Relaxed structures: AgTe3I

In AgTe3I, one Te atom in 24 (3-fold site) was replaced by Sb or Bi. All runs used one cell of 40 atoms, in which the atoms and the lattice relaxed.

AgTe3I (Pmna), relaxed in r2SCAN:
{"group": "Pmna", "cell": {"a": 16.457, "b": 4.965, "c": 8.893}, "sites": [["Ag", "4g", 0.25, 0.2997, 0.75], ["I", "4e", 0.1802, 0, 0], ["Te", "4h", 0, 0.365, 0.7789], ["Te", "8i", 0.1257, 0.3688, 0.3612]]}

AgTe3I (Pmna), relaxed in PBEsol:
{"group": "Pmna", "cell": {"a": 16.056, "b": 4.649, "c": 8.761}, "sites": [["Ag", "4g", 0.25, 0.2972, 0.75], ["I", "4e", 0.1745, 0, 0], ["Te", "4h", 0, 0.3681, 0.7898], ["Te", "8i", 0.1266, 0.3507, 0.362]]}

AgTe3I (Pmna), relaxed in r2SCAN+D3(BJ)-ATM:
{"group": "Pmna", "cell": {"a": 16.344, "b": 4.781, "c": 8.877}, "sites": [["Ag", "4g", 0.25, 0.299, 0.75], ["I", "4e", 0.1764, 0, 0], ["Te", "4h", 0, 0.3677, 0.7828], ["Te", "8i", 0.1254, 0.3596, 0.3626]]}

AgTe3I (Pmna), relaxed in HSE06:
{"group": "Pmna", "cell": {"a": 16.411, "b": 5.189, "c": 8.778}, "sites": [["Ag", "4g", 0.25, 0.2932, 0.75], ["I", "4e", 0.1819, 0, 0], ["Te", "4h", 0, 0.3575, 0.7749], ["Te", "8i", 0.1256, 0.3803, 0.3588]]}

Sb substituting for Te (3-fold site) in AgTe3I (Pmna), 1 in 24, relaxed in r2SCAN:
40
Lattice="-0.0234 9.7651 -0.0076 0.0184 -4.8765 -8.9298 -16.5537 0.0326 0.013" pbc="T T T"
I -3.05 -4.849 -8.912
I -2.985 0.022 -8.928
Te -10.368 -1.788 -7.696
Te -6.213 -1.746 -7.694
Te -10.337 3.109 -7.686
Te -6.194 3.104 -7.692
Te -0.065 -3.125 -6.986
Te -16.54 1.828 -6.925
Ag -12.414 -3.428 -6.703
Ag -4.175 -3.379 -6.672
Ag -12.412 1.496 -6.68
Ag -4.128 1.483 -6.696
Te -8.276 -3.077 -6.45
Te -8.267 1.783 -6.446
Te -14.497 -1.896 -5.67
Te -2.086 -1.781 -5.709
Te -14.456 3.149 -5.694
Te -2.064 3.107 -5.701
I -11.258 -0.003 -4.484
I -11.202 4.903 -4.481
I -5.331 4.877 -4.473
I -5.294 0.048 -4.449
Te -14.477 1.847 -3.222
Te -2.054 1.844 -3.206
Te -2.109 6.689 -3.244
Sb -14.413 6.673 -3.127
Te -8.287 3.109 -2.489
Te -8.277 8.013 -2.479
Ag -12.396 3.474 -2.266
Ag -4.157 8.308 -2.254
Ag -4.151 3.438 -2.235
Ag -12.426 8.36 -2.228
Te -16.517 3.236 -2.006
Te -0.019 7.902 -1.932
Te -10.368 1.804 -1.247
Te -6.207 1.812 -1.227
Te -10.356 6.703 -1.237
Te -6.212 6.684 -1.238
I -13.518 4.927 -0.015
I -13.619 9.764 -0.011

Sb substituting for Te (3-fold site) in AgTe3I (Pmna), 1 in 24, relaxed in PBEsol:
40
Lattice="-0.0482 9.1607 -0.0102 0.0357 -4.5722 -8.7651 -16.1476 0.0736 0.0221" pbc="T T T"
I -2.865 -4.528 -8.746
I -13.223 0.053 -8.742
Te -10.118 -1.578 -7.552
Te -6.037 -1.526 -7.558
Te -6.024 3.013 -7.55
Te -10.09 3.035 -7.55
Te -0.023 -2.886 -6.958
Te -16.132 1.756 -6.903
Ag -12.113 -3.199 -6.566
Ag -4.053 -3.147 -6.554
Ag -4.026 1.393 -6.57
Ag -12.097 1.454 -6.524
Te -8.058 -2.854 -6.231
Te -8.068 1.698 -6.237
Te -2.019 -1.563 -5.603
Te -2.013 2.999 -5.601
Te -14.097 3.08 -5.575
Te -14.109 -1.666 -5.485
I -10.898 0.01 -4.4
I -5.25 0.059 -4.365
I -10.85 4.647 -4.383
I -5.302 4.603 -4.402
Te -14.148 1.682 -3.151
Te -2.085 6.197 -3.194
Te -2.011 1.682 -3.132
Sb -14.084 6.091 -3.048
Te -8.097 2.918 -2.541
Te -8.103 7.547 -2.533
Ag -12.105 3.279 -2.236
Ag -4.067 3.257 -2.213
Ag -4.07 7.82 -2.216
Ag -12.165 7.857 -2.187
Te -16.098 3.169 -1.882
Te -16.173 7.449 -1.783
Te -10.143 1.622 -1.219
Te -6.051 1.638 -1.201
Te -10.141 6.234 -1.213
Te -6.079 6.214 -1.219
I -2.854 4.613 -0.005
I -13.408 9.193 -0.016

Sb substituting for Te (3-fold site) in AgTe3I (Pmna), 1 in 24, relaxed in r2SCAN+D3(BJ)-ATM:
40
Lattice="-0.0281 9.437 -0.009 0.0195 -4.7113 -8.9009 -16.4345 0.0398 0.0106" pbc="T T T"
I -2.967 -4.678 -8.884
Te -10.286 -1.686 -7.68
Te -6.172 -1.642 -7.684
Te -10.263 3.048 -7.674
Te -6.157 3.043 -7.68
Te -0.048 -2.99 -6.998
Te -16.418 1.775 -6.942
Ag -12.331 -3.305 -6.674
Ag -4.138 -3.258 -6.653
Ag -12.326 1.446 -6.657
Ag -4.1 1.432 -6.679
Te -8.213 -2.962 -6.398
Te -8.212 1.737 -6.394
Te -2.059 -1.669 -5.683
Te -2.041 3.037 -5.678
Te -14.361 3.089 -5.664
Te -14.392 -1.774 -5.625
I -11.124 0.002 -4.466
I -11.076 4.747 -4.464
I -5.347 4.723 -4.462
I -5.316 0.046 -4.441
Te -14.387 1.741 -3.224
Te -2.037 1.741 -3.207
Te -2.086 6.436 -3.246
Sb -14.325 6.395 -3.124
Te -8.233 2.996 -2.517
Te -8.226 7.739 -2.509
Ag -12.318 3.36 -2.263
Ag -4.129 8.042 -2.25
Ag -4.123 3.329 -2.237
Ag -12.344 8.08 -2.221
Te -16.398 3.134 -1.972
Te -16.454 7.682 -1.892
Te -10.296 1.705 -1.234
Te -6.171 1.716 -1.218
Te -10.281 6.438 -1.225
Te -6.177 6.426 -1.232
I -2.927 4.738 -0.007
I -13.482 4.754 -0.005
I -13.576 9.444 -0.011

Sb substituting for Te (3-fold site) in AgTe3I (Pmna), 1 in 24, relaxed in HSE06:
40
Lattice="-0.0223 10.2125 0.0032 0.0202 -5.1097 -8.8191 -16.4901 0.0324 0.0172" pbc="T T T"
I -2.994 0.013 -8.795
I -3.08 5.119 -8.792
Te -10.326 -1.924 -7.583
Te -6.195 -1.895 -7.574
Te -10.288 3.186 -7.566
Te -6.169 3.181 -7.567
Te -0.096 -3.357 -6.869
Te -16.481 1.877 -6.785
Ag -12.36 -3.628 -6.635
Ag -4.178 -3.594 -6.59
Ag -12.365 1.531 -6.598
Ag -4.109 1.518 -6.591
Te -8.252 -3.255 -6.394
Te -8.233 1.824 -6.387
Te -2.089 -1.951 -5.655
Te -14.463 -2.074 -5.65
Te -14.401 3.231 -5.636
Te -2.055 3.198 -5.632
I -11.216 0.008 -4.434
I -5.246 0.039 -4.381
I -11.161 5.123 -4.427
I -5.311 5.087 -4.4
Te -2.119 7.009 -3.183
Te -14.421 2.014 -3.146
Te -2.026 2.009 -3.127
Sb -14.323 7.069 -3.058
Te -8.245 3.29 -2.426
Te -8.237 8.398 -2.405
Ag -4.138 3.624 -2.187
Ag -12.332 3.672 -2.23
Ag -4.139 8.704 -2.209
Ag -12.327 8.81 -2.18
Te -16.443 3.453 -2.002
Te -0.029 8.238 -1.92
Te -6.187 1.946 -1.221
Te -10.318 1.952 -1.247
Te -6.188 7.033 -1.22
Te -10.312 7.058 -1.232
I -13.456 5.184 -0.034
I -13.56 10.196 -0.004

Bi substituting for Te (3-fold site) in AgTe3I (Pmna), 1 in 24, relaxed in r2SCAN:
40
Lattice="-0.0384 9.7851 -0.0154 0.0348 -4.8799 -8.9311 -16.5654 0.0539 0.0296" pbc="T T T"
I -3.066 -4.84 -8.895
I -2.994 0.033 -8.915
Te -10.358 -1.797 -7.703
Te -6.205 -1.738 -7.684
Te -10.333 3.126 -7.69
Te -6.191 3.124 -7.689
Te -0.065 -3.111 -6.973
Te -0.013 1.809 -6.946
Ag -12.442 -3.399 -6.735
Ag -12.431 1.536 -6.697
Ag -4.134 1.495 -6.681
Ag -4.164 -3.362 -6.642
Te -8.268 -3.075 -6.446
Te -8.266 1.799 -6.445
Te -14.488 -1.846 -5.686
Te -2.077 -1.767 -5.684
Te -2.075 3.128 -5.693
Te -14.479 3.165 -5.692
I -11.268 -0.002 -4.524
I -5.354 4.896 -4.469
I -11.259 4.953 -4.468
I -5.307 0.063 -4.435
Te -14.505 1.852 -3.224
Te -2.061 1.864 -3.2
Te -2.113 6.716 -3.228
Bi -14.378 6.649 -3.077
Te -8.283 3.11 -2.488
Te -8.273 8.033 -2.479
Ag -12.389 3.43 -2.281
Ag -4.17 8.331 -2.261
Ag -4.157 3.461 -2.237
Ag -12.344 8.498 -2.189
Te -16.518 3.267 -1.992
Te -0.055 7.944 -1.896
Te -10.361 1.793 -1.25
Te -6.203 1.823 -1.216
Te -10.359 6.726 -1.243
Te -6.217 6.7 -1.23
I -13.512 4.966 -0.069
I -13.678 9.773 -0.015

Bi substituting for Te (3-fold site) in AgTe3I (Pmna), 1 in 24, relaxed in PBEsol:
40
Lattice="-0.0775 9.1665 -0.0193 0.0634 -4.5677 -8.7698 -16.1644 0.1182 0.0466" pbc="T T T"
I -2.815 0.073 -8.76
I -2.861 -4.499 -8.724
Te -10.105 -1.586 -7.557
Te -10.088 3.05 -7.56
Te -6.027 -1.505 -7.544
Te -6.027 3.038 -7.549
Te -0.027 1.733 -6.952
Te -0.019 -2.85 -6.932
Ag -12.141 -3.165 -6.585
Ag -4.032 1.419 -6.559
Ag -4.036 -3.113 -6.524
Ag -12.127 1.503 -6.536
Te -8.045 -2.847 -6.226
Te -8.069 1.723 -6.23
Te -2.009 -1.524 -5.573
Te -2.029 3.034 -5.578
Te -14.12 3.119 -5.575
Te -14.083 -1.558 -5.513
I -10.897 0.016 -4.451
I -5.266 0.086 -4.353
I -5.331 4.623 -4.396
I -10.915 4.69 -4.373
Te -14.199 1.696 -3.16
Te -2.108 6.236 -3.176
Te -2.028 1.693 -3.124
Bi -14.078 6.117 -3.013
Te -8.097 2.913 -2.537
Te -8.111 7.548 -2.534
Ag -12.097 3.211 -2.253
Ag -4.072 3.285 -2.213
Ag -4.105 7.853 -2.219
Ag -12.089 8.013 -2.136
Te -16.107 3.194 -1.843
Te -0.073 7.436 -1.774
Te -10.131 1.595 -1.213
Te -6.046 1.657 -1.185
Te -10.164 6.247 -1.222
Te -6.092 6.224 -1.206
I -13.241 4.648 -0.032
I -13.499 9.196 -0.01

Bi substituting for Te (3-fold site) in AgTe3I (Pmna), 1 in 24, relaxed in r2SCAN+D3(BJ)-ATM:
40
Lattice="-0.0469 9.4468 -0.0179 0.0372 -4.709 -8.9022 -16.4477 0.0668 0.0263" pbc="T T T"
I -2.978 -4.66 -8.869
I -2.911 0.044 -8.898
Te -10.276 -1.688 -7.685
Te -6.164 -1.628 -7.675
Te -10.262 3.064 -7.68
Te -6.158 3.062 -7.679
Te -0.046 -2.967 -6.984
Te -0.011 1.752 -6.965
Ag -12.355 -3.271 -6.703
Ag -4.107 1.446 -6.668
Ag -12.348 1.487 -6.671
Ag -4.126 -3.235 -6.626
Te -8.204 -2.953 -6.392
Te -8.214 1.754 -6.394
Te -2.049 -1.648 -5.659
Te -14.384 3.109 -5.664
Te -2.051 3.06 -5.672
Te -14.379 -1.709 -5.643
I -11.13 0.006 -4.503
I -5.375 4.739 -4.462
I -11.133 4.791 -4.453
I -5.33 0.064 -4.429
Te -14.424 1.748 -3.228
Te -2.047 1.759 -3.204
Te -2.096 6.46 -3.235
Bi -14.3 6.374 -3.08
Te -8.232 2.996 -2.517
Te -8.229 7.748 -2.512
Ag -12.31 3.305 -2.278
Ag -4.149 8.06 -2.258
Ag -4.131 3.353 -2.241
Ag -12.27 8.216 -2.179
Te -16.406 3.168 -1.957
Te -0.06 7.681 -1.87
Te -10.286 1.692 -1.232
Te -6.168 1.729 -1.208
Te -6.187 6.436 -1.224
Te -10.292 6.452 -1.232
I -13.475 4.783 -0.059
I -13.643 9.447 -0.014

Bi substituting for Te (3-fold site) in AgTe3I (Pmna), 1 in 24, relaxed in HSE06:
40
Lattice="-0.0352 10.2507 -0.0134 0.0397 -5.1138 -8.8146 -16.499 0.0514 0.0413" pbc="T T T"
I -3.005 0.04 -8.764
I -3.117 5.162 -8.771
Te -10.314 -1.939 -7.588
Te -10.284 3.216 -7.576
Te -6.163 3.212 -7.557
Te -6.185 -1.887 -7.547
Te -0.095 -3.352 -6.849
Te -0.026 1.86 -6.805
Ag -12.4 -3.596 -6.669
Ag -4.122 1.537 -6.556
Ag -12.382 1.585 -6.611
Ag -4.17 -3.58 -6.537
Te -8.244 -3.261 -6.386
Te -8.235 1.853 -6.39
Te -14.455 -2.018 -5.663
Te -2.077 -1.944 -5.621
Te -2.066 3.229 -5.616
Te -14.427 3.253 -5.632
I -11.228 0.005 -4.483
I -5.33 5.114 -4.387
I -11.225 5.186 -4.427
I -5.259 0.064 -4.346
Te -2.106 7.066 -3.159
Te -14.436 2.028 -3.144
Te -2.025 2.043 -3.111
Bi -14.295 7.029 -3.027
Te -8.225 3.299 -2.419
Te -8.225 8.435 -2.408
Ag -12.312 3.644 -2.249
Ag -4.135 3.663 -2.177
Ag -4.144 8.745 -2.216
Ag -12.243 8.942 -2.168
Te -16.428 3.492 -1.978
Te -0.036 8.322 -1.899
Te -10.301 1.948 -1.258
Te -10.315 7.097 -1.252
Te -6.17 1.961 -1.202
Te -6.186 7.064 -1.213
I -13.435 5.233 -0.092
I -13.602 10.216 -0.036
